Computed properties of Mo5Cu2 (C2/m)

The starting structure is that of Mo (Fm-3m), with 2/7 of the Mo replaced by Cu in one ordered arrangement.

Method
r2SCAN: meta-GGA DFT (our DFT code), gave the structure
HSE06: hybrid DFT (our DFT code), at the r2SCAN geometry
PBEsol: plane-wave DFT (our DFT code), relaxed for itself
PET-OMat-S: machine-learned potential, relaxed for itself

Computing times, on virtual CPUs of a shared Intel Xeon server
Method | k-points | One run
r2SCAN (our DFT code) | 14×14×6 | 2.5 min on 2 CPUs
r2SCAN (VASP) | 14×14×6 | not given
PBEsol (our DFT code) | 14×14×6 | 2.8 min on 1 CPU
r2SCAN (our DFT code, second run) | 14×14×6 | 97 s on 2 CPUs
HSE06 (our DFT code) | 11×11×5 | 1.8 min on 8 CPUs
HISS (our DFT code) | 11×11×5 | 1.8 min on 8 CPUs
PET-OMat-S | n/a | under 1 s on 1 CPU
One run is the wall time to compute the 7-atom cell from scratch, at fixed geometry with those k-points, plus any analysis of its bands, orbitals and charges, which differs between methods.

A machine-learned potential finds that this structure, once disturbed, distorts and gains at least 121 meV per atom. HSE06 tends to make a metal's bands too wide and its moments too large, so a GGA is often nearer to measurement. The density of states is a broadened average over interpolated bands, and can be 20% or more from the value at the Fermi level itself.

Structure
data_Mo5Cu2
_symmetry_space_group_name_H-M 'C2/m'
_symmetry_Int_Tables_number 12
_cell_length_a 13.039
_cell_length_b 2.585
_cell_length_c 6.763
_cell_angle_alpha 90
_cell_angle_beta 115.07
_cell_angle_gamma 90
loop_
_atom_site_label
_atom_site_fract_x
_atom_site_fract_y
_atom_site_fract_z
Cu1 0.7141 0 0.131
Mo1 0.1452 0 0.4125
Mo2 0.4199 0 0.294
Mo3 0 0 0

Properties
Method | Formation energy (eV/atom) | Volume per atom (Å³) | Density of states at E_F (states/eV per atom) | Highest phonon at Γ (cm⁻¹)
r2SCAN | 0.334 | 14.75 | 0.66 | n/a
HSE06 | n/a | n/a | 0.46 | n/a
PBEsol | 0.313 | 14.45 | 0.73 | 254
PET-OMat-S | 0.307 | 14.91 | n/a | 236

It has no band gap in r2SCAN, and the states at the Fermi level are mainly Mo d. It has none in HSE06 or HISS either. The force field EAM has no result, as it relaxes the crystal to another structure.

Stability
At 0 K, PBEsol finds it unstable, with imaginary vibration at the zone centre (down to 90i cm⁻¹). In r2SCAN it is unstable against its elements.